Relaxed structures: SnTe

In SnTe, every Sn atom was replaced by Ge or Cd. Each began in the structure of SnTe, and the atoms and the lattice relaxed within its symmetry.

CdTe (Fm-3m), held on the lattice of SnTe, relaxed in PBEsol (VASP):
{"group": "Fm-3m", "cell": {"a": 6.29}, "sites": [["Cd", "4b", 0, 0, 0.5], ["Te", "4a", 0, 0, 0]]}
